Relaxed structures: BaTiO3

Biaxial strain was applied to BaTiO3 in the (001) plane. Positive strain is tensile. The atoms and the rest of the lattice relaxed, so that the only stress is the imposed one.

BaTiO3 (Pm-3m), unstable to distortion according to a learned potential, relaxed in SCAN (VASP):
{"group": "Pm-3m", "cell": {"a": 3.994}, "sites": [["Ba", "1a", 0, 0, 0], ["O", "3c", 0, 0.5, 0.5], ["Ti", "1b", 0.5, 0.5, 0.5]]}

BaTiO3 (Pm-3m), -1.2% biaxial strain in the (001) plane, relaxed in r2SCAN (VASP):
{"group": "P4/mmm", "cell": {"a": 3.95, "c": 4.033}, "sites": [["Ba", "1a", 0, 0, 0], ["O", "1c", 0.5, 0.5, 0], ["O", "2e", 0, 0.5, 0.5], ["Ti", "1d", 0.5, 0.5, 0.5]]}

BaTiO3 (Pm-3m), -1.2% biaxial strain in the (001) plane, relaxed in PBEsol (VASP):
{"group": "P4/mmm", "cell": {"a": 3.924, "c": 4.006}, "sites": [["Ba", "1a", 0, 0, 0], ["O", "1c", 0.5, 0.5, 0], ["O", "2e", 0, 0.5, 0.5], ["Ti", "1d", 0.5, 0.5, 0.5]]}

BaTiO3 (Pm-3m), -1.2% biaxial strain in the (001) plane, relaxed in SCAN (VASP):
{"group": "P4/mmm", "cell": {"a": 3.946, "c": 4.028}, "sites": [["Ba", "1a", 0, 0, 0], ["O", "1c", 0.5, 0.5, 0], ["O", "2e", 0, 0.5, 0.5], ["Ti", "1d", 0.5, 0.5, 0.5]]}

BaTiO3 (Pm-3m), +1.2% biaxial strain in the (001) plane, relaxed in r2SCAN (VASP):
{"group": "P4/mmm", "cell": {"a": 4.046, "c": 3.964}, "sites": [["Ba", "1a", 0, 0, 0], ["O", "1c", 0.5, 0.5, 0], ["O", "2e", 0, 0.5, 0.5], ["Ti", "1d", 0.5, 0.5, 0.5]]}

BaTiO3 (Pm-3m), +1.2% biaxial strain in the (001) plane, relaxed in PBEsol (VASP):
{"group": "P4/mmm", "cell": {"a": 4.02, "c": 3.94}, "sites": [["Ba", "1a", 0, 0, 0], ["O", "1c", 0.5, 0.5, 0], ["O", "2e", 0, 0.5, 0.5], ["Ti", "1d", 0.5, 0.5, 0.5]]}

BaTiO3 (Pm-3m), +1.2% biaxial strain in the (001) plane, relaxed in SCAN (VASP):
{"group": "P4/mmm", "cell": {"a": 4.042, "c": 3.96}, "sites": [["Ba", "1a", 0, 0, 0], ["O", "1c", 0.5, 0.5, 0], ["O", "2e", 0, 0.5, 0.5], ["Ti", "1d", 0.5, 0.5, 0.5]]}

BaTiO3 (Pm-3m), +2.4% biaxial strain in the (001) plane, relaxed in r2SCAN (VASP):
{"group": "P4/mmm", "cell": {"a": 4.094, "c": 3.934}, "sites": [["Ba", "1a", 0, 0, 0], ["O", "1c", 0.5, 0.5, 0], ["O", "2e", 0, 0.5, 0.5], ["Ti", "1d", 0.5, 0.5, 0.5]]}

BaTiO3 (Pm-3m), +2.4% biaxial strain in the (001) plane, relaxed in PBEsol (VASP):
{"group": "P4/mmm", "cell": {"a": 4.067, "c": 3.911}, "sites": [["Ba", "1a", 0, 0, 0], ["O", "1c", 0.5, 0.5, 0], ["O", "2e", 0, 0.5, 0.5], ["Ti", "1d", 0.5, 0.5, 0.5]]}

BaTiO3 (Pm-3m), +2.4% biaxial strain in the (001) plane, relaxed in SCAN (VASP):
{"group": "P4/mmm", "cell": {"a": 4.09, "c": 3.929}, "sites": [["Ba", "1a", 0, 0, 0], ["O", "1c", 0.5, 0.5, 0], ["O", "2e", 0, 0.5, 0.5], ["Ti", "1d", 0.5, 0.5, 0.5]]}

BaTiO3 (Pm-3m), +2.4% biaxial strain in the (001) plane, other dimensions held, relaxed in r2SCAN (VASP):
{"group": "P4/mmm", "cell": {"a": 4.094, "c": 3.998}, "sites": [["Ba", "1a", 0, 0, 0], ["O", "1c", 0.5, 0.5, 0], ["O", "2e", 0, 0.5, 0.5], ["Ti", "1d", 0.5, 0.5, 0.5]]}

BaTiO3 (Pm-3m), +2.4% biaxial strain in the (001) plane, other dimensions held, relaxed in PBEsol (VASP):
{"group": "P4/mmm", "cell": {"a": 4.067, "c": 3.972}, "sites": [["Ba", "1a", 0, 0, 0], ["O", "1c", 0.5, 0.5, 0], ["O", "2e", 0, 0.5, 0.5], ["Ti", "1d", 0.5, 0.5, 0.5]]}

BaTiO3 (Pm-3m), +2.4% biaxial strain in the (001) plane, other dimensions held, relaxed in SCAN (VASP):
{"group": "P4/mmm", "cell": {"a": 4.09, "c": 3.994}, "sites": [["Ba", "1a", 0, 0, 0], ["O", "1c", 0.5, 0.5, 0], ["O", "2e", 0, 0.5, 0.5], ["Ti", "1d", 0.5, 0.5, 0.5]]}
